Relaxed structures: GaAlAsSb

In GaAlAsSb, every Al atom was replaced by B or In. Each began in the structure of GaAlAsSb, and the atoms and the lattice relaxed within its symmetry.

GaBAsSb (P3m1), unstable to distortion according to a learned potential, relaxed in PBE:
{"group": "P3m1", "cell": {"a": 3.895, "c": 19.404}, "sites": [["As", "1a", 0, 0, 0.6814], ["As", "1b", "1/3", "2/3", 0.8562], ["As", "1c", "2/3", "1/3", 0.5437], ["B", "1a", 0, 0, 0.3577], ["B", "1b", "1/3", "2/3", 0.5129], ["B", "1c", "2/3", "1/3", 0.6507], ["Ga", "1a", 0, 0, 0.8089], ["Ga", "1b", "1/3", "2/3", 0.9819], ["Ga", "1c", "2/3", "1/3", 0.1785], ["Sb", "1a", 0, 0, 0.2395], ["Sb", "1b", "1/3", "2/3", 0.3949], ["Sb", "1c", "2/3", "1/3", 0.0437]]}

GaInAsSb (P3m1), relaxed in PBE:
{"group": "P3m1", "cell": {"a": 4.385, "c": 21.524}, "sites": [["As", "1a", 0, 0, 0.7213], ["As", "1b", "1/3", "2/3", 0.8703], ["As", "1c", "2/3", "1/3", 0.5558], ["Ga", "1a", 0, 0, 0.8373], ["Ga", "1b", "1/3", "2/3", 0.986], ["Ga", "1c", "2/3", "1/3", 0.1526], ["In", "1a", 0, 0, 0.3272], ["In", "1b", "1/3", "2/3", 0.5146], ["In", "1c", "2/3", "1/3", 0.6805], ["Sb", "1a", 0, 0, 0.1948], ["Sb", "1b", "1/3", "2/3", 0.3814], ["Sb", "1c", "2/3", "1/3", 0.0281]]}
